Relaxed structures: Hf4SSe4Te3

In Hf4SSe4Te3, one Hf atom in 8 (next to 2 Se and 4 Te) was replaced by Zr or Ta. All runs used one cell of 24 atoms, in which the atoms and the lattice relaxed.

Hf4SSe4Te3 (P1), relaxed in r2SCAN+D3(BJ):
24
Lattice="-0.0001 -7.6161 0 1.6339 3.808 -6.3908 11.698 -1.9038 6.3645" pbc="T T T"
Te 3.057 -1.904 -4.886
Te 3.057 1.904 -4.886
S 6.016 -3.808 -3.014
S 6.017 0 -3.014
Te 2.269 -3.808 -1.707
Te 2.269 0 -1.706
Hf 7.04 -1.904 -1.637
Hf 7.04 1.904 -1.637
Se 8.256 -3.808 -0.169
Se 8.256 0 -0.169
Se 5.028 -5.712 0.146
Se 5.028 -1.904 0.146
Hf 6.236 -7.615 1.607
Te 10.982 -5.712 1.631
Hf 6.236 -3.807 1.607
Te 10.982 -1.904 1.631
Se 7.472 -5.712 3.036
Se 7.472 -1.904 3.036
Hf 12.442 -7.616 3.174
Hf 12.442 -3.808 3.175
Se 10.441 -7.616 4.91
Se 10.441 -3.808 4.91
Hf 11.632 -5.712 6.31
Hf 11.633 -1.904 6.31

Hf4SSe4Te3 (started in P1), relaxed in rVV10 (doubtful: it relaxed to a cell whose proportions differ from the given one's by over 8%):
{"group": "Cm", "cell": {"a": 26.647, "b": 3.838, "c": 6.656, "beta": 104.37}, "sites": [["Hf", "2a", 0.0029, 0.5, 0.5067], ["Hf", "2a", 0.0031, 0, 0.9973], ["Hf", "2a", 0.2505, 0.5, 0.755], ["Hf", "2a", 0.2518, 0, 0.249], ["S", "2a", 0.3041, 0.5, 0.1372], ["Se", "2a", 0.0628, 0.5, 0.8959], ["Se", "2a", 0.1889, 0, 0.8574], ["Se", "2a", 0.1905, 0.5, 0.3581], ["Se", "2a", 0.3113, 0, 0.6459], ["Te", "2a", 0.0738, 0, 0.4046], ["Te", "2a", 0.4297, 0.5, 0.594], ["Te", "2a", 0.4307, 0, 0.0989]]}

Hf4SSe4Te3 (P1), relaxed in HSE06+D3(BJ):
24
Lattice="0.0004 -7.5025 0.0001 1.6086 3.7513 -6.2974 11.1858 -1.8763 6.1864" pbc="T T T"
Te 3.046 -1.875 -4.806
Te 3.046 1.876 -4.806
S 5.713 -3.752 -3.029
S 5.713 0 -3.029
Te 2.269 -3.752 -1.675
Hf 6.757 -1.874 -1.657
Te 2.269 0 -1.675
Hf 6.757 1.877 -1.657
Se 7.998 -3.752 -0.209
Se 7.997 -0.001 -0.209
Se 4.749 -5.626 0.097
Se 4.749 -1.875 0.097
Hf 5.98 -7.507 1.545
Te 10.457 -5.628 1.515
Hf 5.98 -3.756 1.544
Te 10.457 -1.877 1.515
Hf 11.922 -7.502 3.046
Se 7.23 -5.626 2.966
Hf 11.921 -3.751 3.046
Se 7.23 -1.875 2.965
Se 9.905 -7.503 4.742
Se 9.905 -3.752 4.742
Hf 11.127 -5.628 6.135
Hf 11.127 -1.877 6.135

Zr substituting for Hf (next to 2 Se and 4 Te) in Hf4SSe4Te3 (P1), 1 in 8, relaxed in r2SCAN+D3(BJ):
24
Lattice="0 -7.6203 0 1.6349 3.8102 -6.3922 11.6905 -1.9051 6.3621" pbc="T T T"
Te 3.065 -1.901 -4.882
Te 3.065 1.901 -4.882
S 6.015 -3.81 -3.015
S 6.016 0 -3.015
Te 2.272 -3.81 -1.703
Te 2.28 0 -1.727
Hf 7.037 -1.905 -1.637
Hf 7.038 1.905 -1.637
Se 8.252 -3.81 -0.17
Se 8.252 0 -0.17
Se 5.027 -5.715 0.146
Se 5.026 -1.905 0.146
Hf 6.233 -7.62 1.608
Te 10.961 -5.715 1.635
Hf 6.233 -3.81 1.608
Te 10.977 -1.905 1.631
Se 7.467 -5.715 3.036
Se 7.468 -1.905 3.036
Hf 12.433 -7.626 3.173
Hf 12.433 -3.805 3.173
Se 10.427 -7.596 4.893
Se 10.427 -3.835 4.893
Hf 11.629 -5.715 6.295
Zr 11.615 -1.905 6.321

Zr substituting for Hf (next to 2 Se and 4 Te) in Hf4SSe4Te3 (P1), 1 in 8, relaxed in rVV10 (doubtful: it relaxed to a cell whose proportions differ from the given one's by over 8%):
24
Lattice="0 -7.6795 0 1.648 3.8398 -6.4462 11.6909 -1.92 6.3921" pbc="T T T"
Te 3.114 -1.918 -4.917
Te 3.114 1.918 -4.917
S 6.003 -3.84 -3.056
S 6.004 0 -3.056
Te 2.315 -3.84 -1.711
Hf 7.042 -1.92 -1.666
Te 2.325 0 -1.738
Hf 7.043 1.92 -1.666
Se 8.294 -3.84 -0.179
Se 8.294 0 -0.179
Zr 13.26 1.92 -0.093
Se 4.998 -5.76 0.131
Se 4.997 -1.92 0.131
Hf 6.238 -7.679 1.612
Te 10.934 -5.76 1.615
Hf 6.238 -3.84 1.612
Te 10.948 -1.92 1.615
Se 7.507 -5.76 3.059
Se 7.509 -1.92 3.059
Hf 12.435 -7.688 3.176
Hf 12.435 -3.832 3.176
Se 10.387 -7.657 4.904
Se 10.387 -3.862 4.904
Hf 11.626 -5.76 6.317

Zr substituting for Hf (next to 2 Se and 4 Te) in Hf4SSe4Te3 (P1), 1 in 8, relaxed in HSE06+D3(BJ):
24
Lattice="0 -7.5005 0 1.6094 3.7502 -6.2869 11.1963 -1.8751 6.1775" pbc="T T T"
Te 3.056 -1.884 -4.796
Te 3.056 1.884 -4.796
S 5.718 -3.751 -3.021
S 5.719 0.001 -3.022
Te 2.273 -3.75 -1.653
Hf 6.763 -1.875 -1.652
Te 2.285 0 -1.704
Hf 6.764 1.875 -1.652
Se 8.006 -3.75 -0.204
Se 8.006 0 -0.204
Zr 12.732 -5.625 -0.125
Se 4.753 -5.626 0.099
Se 4.753 -1.874 0.099
Hf 5.987 -7.5 1.544
Te 10.455 -5.625 1.505
Hf 5.986 -3.751 1.544
Te 10.461 -1.875 1.525
Se 7.236 -5.625 2.965
Hf 11.929 -3.734 3.043
Se 7.238 -1.875 2.966
Hf 11.929 -0.017 3.043
Se 9.906 -7.477 4.724
Se 9.906 -3.773 4.724
Hf 11.144 -5.625 6.092

Ta substituting for Hf (next to 2 Se and 4 Te) in Hf4SSe4Te3 (P1), 1 in 8, relaxed in r2SCAN+D3(BJ):
24
Lattice="0 -7.54 0 1.6101 3.77 -6.3203 11.7252 -1.885 6.3442" pbc="T T T"
Te 3.037 -1.908 -4.844
Te 3.037 1.908 -4.844
S 5.99 -3.768 -2.967
S 5.987 -0.002 -2.967
Te 2.271 -3.77 -1.678
Te 2.258 0 -1.66
Hf 7.038 -1.885 -1.595
Hf 7.031 1.885 -1.597
Se 8.273 -3.772 -0.14
Se 8.275 0.002 -0.141
Se 5.014 -5.656 0.163
Se 5.017 -1.884 0.161
Hf 6.252 -7.54 1.613
Te 11.021 -5.655 1.614
Hf 6.248 -3.77 1.612
Te 10.967 -1.885 1.656
Se 7.507 -5.654 3.035
Se 7.5 -1.886 3.036
Hf 12.446 -7.543 3.197
Hf 12.446 -3.767 3.197
Se 10.452 -7.587 4.929
Se 10.452 -3.723 4.93
Hf 11.648 -5.655 6.286
Ta 11.695 -1.885 6.3

Ta substituting for Hf (next to 2 Se and 4 Te) in Hf4SSe4Te3 (P1), 1 in 8, relaxed in rVV10 (doubtful: it relaxed to a cell whose proportions differ from the given one's by over 8%):
24
Lattice="0.0001 -7.6204 0 1.6273 3.8102 -6.3921 11.7088 -1.9053 6.3803" pbc="T T T"
Te 3.084 -1.927 -4.894
Te 3.084 1.927 -4.894
S 5.978 -3.808 -3.022
S 5.974 -0.003 -3.021
Te 2.31 -3.81 -1.696
Te 2.298 0 -1.678
Hf 7.037 -1.905 -1.634
Hf 7.028 1.905 -1.637
Se 8.303 -3.813 -0.159
Se 8.305 0.003 -0.16
Se 4.983 -5.717 0.146
Se 4.986 -1.904 0.144
Hf 6.25 -7.621 1.616
Te 10.983 -5.715 1.594
Hf 6.246 -3.81 1.615
Te 10.932 -1.905 1.635
Se 7.535 -5.714 3.058
Se 7.527 -1.907 3.06
Hf 12.434 -7.624 3.198
Hf 12.434 -3.807 3.198
Se 10.403 -7.666 4.943
Se 10.402 -3.765 4.943
Hf 11.63 -5.716 6.32
Ta 11.678 -1.905 6.336

Ta substituting for Hf (next to 2 Se and 4 Te) in Hf4SSe4Te3 (P1), 1 in 8, relaxed in HSE06+D3(BJ):
24
Lattice="0.0001 -7.4176 0.0001 1.5847 3.7088 -6.2139 11.2212 -1.8547 6.156" pbc="T T T"
Te 3.027 -1.877 -4.751
Te 3.028 1.877 -4.751
S 5.689 -3.706 -2.977
S 5.683 -0.003 -2.976
Te 2.272 -3.709 -1.641
Hf 6.762 -1.855 -1.611
Te 2.258 0 -1.623
Hf 6.749 1.854 -1.614
Se 8.021 -3.713 -0.177
Se 8.024 0.004 -0.179
Se 4.736 -5.565 0.116
Se 4.741 -1.853 0.112
Hf 6.003 -7.418 1.547
Te 10.5 -5.563 1.496
Hf 5.997 -3.709 1.546
Te 10.447 -1.855 1.539
Se 7.276 -5.561 2.962
Se 7.264 -1.856 2.965
Hf 11.934 -7.421 3.062
Hf 11.933 -3.706 3.062
Se 9.921 -7.467 4.755
Se 9.921 -3.661 4.756
Hf 11.149 -5.563 6.099
Ta 11.195 -1.855 6.116
